Crystal record: Ru7Pt3 (Amm2)

The starting structure is that of Ru (P6_3/mmc), with 3/10 of the Ru replaced by Pt in one ordered arrangement.

How was it computed?
PBEsol: plane-wave DFT (VASP), gave the structure
PET-MAD-S 1.6: machine-learned potential, relaxed for itself

Computing times, on virtual CPUs of a shared server
Method | k-points | One run
PBEsol (VASP) | 11×7×11 | 3.1 min on 12 CPUs
PET-MAD-S 1.6 | n/a | under 1 s on 1 CPU
One run is the wall time to compute the 10-atom cell from scratch, at fixed geometry with those k-points, plus any analysis of its bands, orbitals and charges, which differs between methods.

The density of states is a broadened average over interpolated bands, and can be 20% or more from the value at the Fermi level itself. The k-mesh alone can make changes of about 3% in the density of states, so its trend here is hardly resolved.

Where are the atoms?
The crystal is orthorhombic (Amm2). Its primitive cell in extended XYZ format, in Å:
10
Lattice="0 0 -2.7158 0 4.3167 0 11.7849 0 1.3579" pbc="T T T"
Ru 10.237 0 -1.358
Ru 8.632 2.158 -1.358
Ru 6.31 2.158 0
Ru 3.098 0 0
Ru 3.874 2.158 -1.358
Ru 0.803 0 -1.358
Ru 1.608 2.158 0
Pt 11.023 2.158 0
Pt 7.887 0 0
Pt 5.45 0 -1.358

What does the calculation predict?
Method | Formation energy (eV/atom) | Volume per atom (Å³) | Bulk modulus (GPa) | Density of states at E_F (states/eV per atom)
PBEsol | 0.035 | 13.82 | n/a | 1.02
PET-MAD-S 1.6 | 0.039 | 14.02 | 284 | n/a

It has no band gap in PBEsol, and the states at the Fermi level are mainly Ru d and Pt d.

What is known of its stability?
At 0 K, PET-MAD-S 1.6 finds no imaginary vibration in a supercell of 80 atoms. In PBEsol it is unstable against its elements.